Relaxed structures: Fe5Co2Pt2Ni

A uniaxial stress strained Fe5Co2Pt2Ni along [110]. Positive strain is tensile. Indices refer to the conventional cell of the ordered crystal (P4/mmm). The atoms and the rest of the lattice relaxed, so that the only stress is the imposed one.

Fe5Co2Pt2Ni (P4/mmm), -2% uniaxial strain along [110], spin-polarized, relaxed in PBEsol (VASP):
{"group": "Cmmm", "cell": {"a": 3.692, "b": 3.785, "c": 16.978}, "sites": [["Co", "4l", 0, 0.5, 0.087], ["Fe", "2a", 0, 0, 0], ["Fe", "4k", 0, 0, 0.181], ["Fe", "4k", 0, 0, 0.4035], ["Ni", "2c", 0, 0.5, 0.5], ["Pt", "4l", 0, 0.5, 0.2923]]}

Fe5Co2Pt2Ni (P4/mmm), -1% uniaxial strain along [110], spin-polarized, relaxed in PBEsol (VASP):
{"group": "Cmmm", "cell": {"a": 3.729, "b": 3.776, "c": 16.891}, "sites": [["Co", "4l", 0, 0.5, 0.0868], ["Fe", "2a", 0, 0, 0], ["Fe", "4k", 0, 0, 0.1807], ["Fe", "4k", 0, 0, 0.4035], ["Ni", "2c", 0, 0.5, 0.5], ["Pt", "4l", 0, 0.5, 0.2921]]}

Fe5Co2Pt2Ni (P4/mmm), +1% uniaxial strain along [110], spin-polarized, relaxed in PBEsol (VASP):
{"group": "Cmmm", "cell": {"a": 3.758, "b": 3.805, "c": 16.738}, "sites": [["Co", "4l", 0, 0.5, 0.0867], ["Fe", "2a", 0, 0, 0], ["Fe", "4k", 0, 0, 0.1803], ["Fe", "4k", 0, 0, 0.4034], ["Ni", "2c", 0, 0.5, 0.5], ["Pt", "4l", 0, 0.5, 0.2918]]}

Fe5Co2Pt2Ni (P4/mmm), +2% uniaxial strain along [110], spin-polarized, relaxed in PBEsol (VASP):
{"group": "Cmmm", "cell": {"a": 3.749, "b": 3.842, "c": 16.668}, "sites": [["Co", "4l", 0, 0.5, 0.0867], ["Fe", "2a", 0, 0, 0], ["Fe", "4k", 0, 0, 0.1802], ["Fe", "4k", 0, 0, 0.4034], ["Ni", "2c", 0, 0.5, 0.5], ["Pt", "4l", 0, 0.5, 0.2917]]}

Fe5Co2Pt2Ni (P4/mmm), +2% uniaxial strain along [110], other dimensions held, spin-polarized, relaxed in PBEsol (VASP):
{"group": "Cmmm", "cell": {"a": 3.767, "b": 3.842, "c": 16.812}, "sites": [["Co", "4l", 0, 0.5, 0.0866], ["Fe", "2a", 0, 0, 0], ["Fe", "4k", 0, 0, 0.1802], ["Fe", "4k", 0, 0, 0.4032], ["Ni", "2c", 0, 0.5, 0.5], ["Pt", "4l", 0, 0.5, 0.2915]]}
